Crystal record: MnFe3Al4 (P4/mmm)

The starting structure is a calculated one from the Alexandria database (agm005971412).

Method
PBEsol: plane-wave DFT (VASP), gave the structure
HSE06: hybrid DFT (our DFT code), relaxed for itself

Computing times, on virtual CPUs of a shared AMD EPYC server
Method | k-points | One run
PBEsol (VASP) | 12×12×3 | not given
r2SCAN+rVV10 (our DFT code) | 12×12×3 | 47 s on 1 CPU
HSE06 (our DFT code) | 10×10×3 | 61 s on 8 CPUs
PBEsol+DMFT (w2dynamics) | 12×12×4 | not given
One run is the wall time to compute the 8-atom cell from scratch, at fixed geometry with those k-points, plus any analysis of its bands, orbitals and charges, which differs between methods. DMFT's k-points and times are for primitive cells, which can have fewer atoms, and one run covers its bands and all the iterations of its loop.

The formation energy's elemental references include antiferromagnetic fcc Mn. The anisotropy is the energy with the spins across an axis, as a mean over such directions, less that with them along it. Here that axis is the crystal's main axis of symmetry. It is the spin-orbit part alone, with no dipolar or shape energy, for a perfectly ordered crystal at 0 K, from the magnetic force theorem on a finer k-mesh than the one listed (in the first method, 23×23×6). In tests on 17 metals, PBEsol gave the measured sign for 16, but came within a factor of two for only 10. HSE06 tends to make a metal's bands too wide and its moments too large, so a GGA is often nearer to measurement. Bulk MnFe3Al4 was computed with parallel spins. At its relaxed geometry under PBEsol, the lower of two antiparallel starts ends within 15 meV per magnetic atom, so the true order is left open.

Structure
The crystal is tetragonal (P4/mmm). Its primitive cell in POSCAR format:
MnFe3Al4
1.0
2.8481 0 0
0 2.8481 0
0 0 11.6149
Al Mn Fe
4 1 3
Direct
0.5 0.5 0.1368
0.5 0.5 0.8632
0.5 0.5 0.3768
0.5 0.5 0.6232
0 0 0
0 0 0.5
0 0 0.2549
0 0 0.7451

Properties
Property | PBEsol | HSE06
Formation energy (eV/atom) | −0.337 | n/a
Spin moment per atom (μB) | 0.48 | 1.45
Volume per atom (Å³) | 11.78 | n/a
Magnetocrystalline anisotropy (positive for an easy axis), in meV/atom | 0.048 | n/a

It has no band gap in PBEsol, and the states at the Fermi level are mainly Fe d. It has none in HSE06 either. r2SCAN+rVV10 in our DFT code disagrees on the formation energy, giving −0.201 eV/atom. Dynamical mean-field theory (PBEsol+DMFT in w2dynamics; U = 6.6 eV and J = 0.82 eV on Fe d; U = 6 eV and J = 0.76 eV on Mn d) describes the paramagnet at 600 K. Such results depend on U and J. The paramagnet is a bad metal, in which d electrons of Mn scatter too strongly to form quasiparticles, so it has no mass enhancement. It has unscreened d moments of up to 2.1 μB.

Stability
At 0 K, PBEsol in our DFT code finds no imaginary vibration at the zone centre.